Relaxed structures: BaFe4Sb12

In BaFe4Sb12, one Fe atom in 8 was replaced by Cr, Zn or Os. All runs used one cell of 34 atoms, in which the atoms and the lattice relaxed.

BaFe4Sb12 (Im-3), spin-polarized, relaxed in PBEsol:
{"group": "Im-3", "cell": {"a": 9.103}, "sites": [["Ba", "2a", 0, 0, 0], ["Fe", "8c", 0.25, 0.25, 0.25], ["Sb", "24g", 0, 0.1643, 0.3376]]}

BaFe4Sb12 (Im-3), spin-polarized, relaxed in HSEsol:
{"group": "Im-3", "cell": {"a": 9.096}, "sites": [["Ba", "2a", 0, 0, 0], ["Fe", "8c", 0.25, 0.25, 0.25], ["Sb", "24g", 0, 0.1608, 0.3394]]}

BaFe4Sb12 (Im-3), spin-polarized, relaxed in HSE06 (doubtful):
{"group": "Im-3", "cell": {"a": 9.354}, "sites": [["Ba", "2a", 0, 0, 0], ["Fe", "8c", 0.25, 0.25, 0.25], ["Sb", "24g", 0, 0.1581, 0.3449]]}

Cr substituting for Fe in BaFe4Sb12 (Im-3), 1 in 8, spin-polarized, relaxed in PBEsol:
{"group": "R-3", "cell": {"a": 12.948, "c": 15.775}, "sites": [["Ba", "6c", 0, 0, 0.2513], ["Cr", "3b", 0, 0, 0.5], ["Fe", "3a", 0, 0, 0], ["Fe", "9d", 0, 0.5, 0.5], ["Fe", "9e", 0, 0.5, 0], ["Sb", "18f", 0.0029, 0.1703, 0.083], ["Sb", "18f", 0.0045, 0.1782, 0.5848], ["Sb", "18f", 0.0537, 0.6084, 0.3589], ["Sb", "18f", 0.0553, 0.6099, 0.8596]]}

Zn substituting for Fe in BaFe4Sb12 (Im-3), 1 in 8, spin-polarized, relaxed in PBEsol:
{"group": "R-3", "cell": {"a": 12.938, "c": 15.832}, "sites": [["Ba", "6c", 0, 0, 0.2513], ["Fe", "3a", 0, 0, 0], ["Fe", "9d", 0, 0.5, 0.5], ["Fe", "9e", 0, 0.5, 0], ["Sb", "18f", 0.0028, 0.1692, 0.0832], ["Sb", "18f", 0.0068, 0.1849, 0.5869], ["Sb", "18f", 0.0518, 0.6077, 0.36], ["Sb", "18f", 0.0561, 0.7802, 0.1933], ["Zn", "3b", 0, 0, 0.5]]}

Zn substituting for Fe in BaFe4Sb12 (Im-3), 1 in 8, spin-polarized, relaxed in r2SCAN (doubtful):
{"group": "R-3", "cell": {"a": 13.133, "c": 16.006}, "sites": [["Ba", "6c", 0, 0, 0.2526], ["Fe", "3a", 0, 0, 0], ["Fe", "9d", 0, 0.5, 0.5], ["Fe", "9e", 0, 0.5, 0], ["Sb", "18f", 0.0047, 0.174, 0.0837], ["Sb", "18f", 0.0076, 0.1857, 0.587], ["Sb", "18f", 0.0519, 0.607, 0.3593], ["Sb", "18f", 0.0566, 0.6094, 0.8584], ["Zn", "3b", 0, 0, 0.5]]}

Os substituting for Fe in BaFe4Sb12 (Im-3), 1 in 8, spin-polarized, relaxed in PBEsol:
{"group": "R-3", "cell": {"a": 12.934, "c": 15.792}, "sites": [["Ba", "6c", 0, 0, 0.2519], ["Fe", "3a", 0, 0, 0], ["Fe", "9d", 0, 0.5, 0.5], ["Fe", "9e", 0, 0.5, 0], ["Os", "3b", 0, 0, 0.5], ["Sb", "18f", 0.0027, 0.1699, 0.083], ["Sb", "18f", 0.0044, 0.1762, 0.5845], ["Sb", "18f", 0.0533, 0.6083, 0.3588], ["Sb", "18f", 0.0545, 0.6095, 0.8592]]}

Os substituting for Fe in BaFe4Sb12 (Im-3), 1 in 8, spin-polarized, relaxed in HSEsol:
{"group": "R-3", "cell": {"a": 12.936, "c": 15.786}, "sites": [["Ba", "6c", 0, 0, 0.2528], ["Fe", "3a", 0, 0, 0], ["Fe", "9d", 0, 0.5, 0.5], ["Fe", "9e", 0, 0.5, 0], ["Os", "3b", 0, 0, 0.5], ["Sb", "18f", 0.0061, 0.174, 0.084], ["Sb", "18f", 0.0076, 0.177, 0.5843], ["Sb", "18f", 0.0527, 0.6063, 0.3576], ["Sb", "18f", 0.0541, 0.6076, 0.8569]]}

Os substituting for Fe in BaFe4Sb12 (Im-3), 1 in 8, spin-polarized, relaxed in HSE06 (doubtful):
{"group": "R-3", "cell": {"a": 13.332, "c": 16.48}, "sites": [["Ba", "6c", 0, 0, 0.2474], ["Fe", "3a", 0, 0, 0], ["Fe", "9d", 0, 0.5, 0.5], ["Fe", "9e", 0, 0.5, 0], ["Os", "3b", 0, 0, 0.5], ["Sb", "18f", 0.0116, 0.176, 0.5827], ["Sb", "18f", 0.0138, 0.1803, 0.0793], ["Sb", "18f", 0.0491, 0.5983, 0.8523], ["Sb", "18f", 0.0525, 0.6078, 0.353]]}
